Relaxed structures: TiFe3Al2

In TiFe3Al2, every Al atom was replaced by Ga, Cd, In or Tl. Each began in the structure of TiFe3Al2, and the atoms and the lattice relaxed within its symmetry.

TiFe3Al2 (P4/mmm), spin-polarized, relaxed in PBEsol (GPAW):
{"group": "P4/mmm", "cell": {"a": 2.892, "c": 8.572}, "sites": [["Al", "2g", 0, 0, 0.3324], ["Fe", "1d", 0.5, 0.5, 0.5], ["Fe", "2h", 0.5, 0.5, 0.1683], ["Ti", "1a", 0, 0, 0]]}

TiFe3Al2 (P4/mmm), spin-polarized, relaxed in r2SCAN (VASP) (doubtful):
{"group": "P4/mmm", "cell": {"a": 2.929, "c": 8.547}, "sites": [["Al", "2g", 0, 0, 0.3277], ["Fe", "1d", 0.5, 0.5, 0.5], ["Fe", "2h", 0.5, 0.5, 0.1705], ["Ti", "1a", 0, 0, 0]]}

TiFe3Ga2 (P4/mmm), spin-polarized, relaxed in r2SCAN (VASP) (doubtful):
{"group": "P4/mmm", "cell": {"a": 3.111, "c": 8.201}, "sites": [["Fe", "1d", 0.5, 0.5, 0.5], ["Fe", "2h", 0.5, 0.5, 0.1747], ["Ga", "2g", 0, 0, 0.3337], ["Ti", "1a", 0, 0, 0]]}

TiFe3Cd2 (P4/mmm), spin-polarized, unstable to distortion according to a learned potential, relaxed in r2SCAN (VASP) (doubtful):
{"group": "P4/mmm", "cell": {"a": 3.161, "c": 9.331}, "sites": [["Cd", "2g", 0, 0, 0.3212], ["Fe", "1d", 0.5, 0.5, 0.5], ["Fe", "2h", 0.5, 0.5, 0.1403], ["Ti", "1a", 0, 0, 0]]}

TiFe3In2 (P4/mmm), spin-polarized, relaxed in r2SCAN (VASP) (doubtful):
{"group": "P4/mmm", "cell": {"a": 3.19, "c": 9.252}, "sites": [["Fe", "1d", 0.5, 0.5, 0.5], ["Fe", "2h", 0.5, 0.5, 0.1362], ["In", "2g", 0, 0, 0.317], ["Ti", "1a", 0, 0, 0]]}

TiFe3Tl2 (P4/mmm), spin-polarized, unstable to distortion according to a learned potential, relaxed in r2SCAN (VASP) (doubtful):
{"group": "P4/mmm", "cell": {"a": 3.249, "c": 9.497}, "sites": [["Fe", "1d", 0.5, 0.5, 0.5], ["Fe", "2h", 0.5, 0.5, 0.1286], ["Ti", "1a", 0, 0, 0], ["Tl", "2g", 0, 0, 0.313]]}

TiFe3Cd2 (P4/mmm), held on the lattice of TiFe3Al2, spin-polarized, relaxed in PBEsol (GPAW):
{"group": "P4/mmm", "cell": {"a": 2.892, "c": 8.572}, "sites": [["Cd", "2g", 0, 0, 0.3254], ["Fe", "1d", 0.5, 0.5, 0.5], ["Fe", "2h", 0.5, 0.5, 0.1466], ["Ti", "1a", 0, 0, 0]]}

TiFe3Cd2 (P4/mmm), held on the lattice of TiFe3Al2, spin-polarized, relaxed in r2SCAN (VASP) (doubtful):
{"group": "P4/mmm", "cell": {"a": 2.929, "c": 8.55}, "sites": [["Cd", "2g", 0, 0, 0.3241], ["Fe", "1d", 0.5, 0.5, 0.5], ["Fe", "2h", 0.5, 0.5, 0.1439], ["Ti", "1a", 0, 0, 0]]}
